Relaxed structures: InGaP2

In InGaP2 at 1 GPa, every P atom was replaced by N, As or Sb. Each began in the structure of InGaP2, and the atoms and the lattice relaxed at 1 GPa within its symmetry.

InGaN2 (R3m), at 1 GPa, relaxed in PBEsol (VASP):
{"group": "R3m", "cell": {"a": 3.343, "c": 16.517}, "sites": [["Ga", "3a", 0, 0, 0.9991], ["In", "3a", 0, 0, 0.4993], ["N", "3a", 0, 0, 0.3684], ["N", "3a", 0, 0, 0.8832]]}

InGaAs2 (R3m), at 1 GPa, relaxed in PBEsol (VASP):
{"group": "R3m", "cell": {"a": 4.133, "c": 20.33}, "sites": [["As", "3a", 0, 0, 0.1197], ["As", "3a", 0, 0, 0.6297], ["Ga", "3a", 0, 0, 0.9999], ["In", "3a", 0, 0, 0.5008]]}
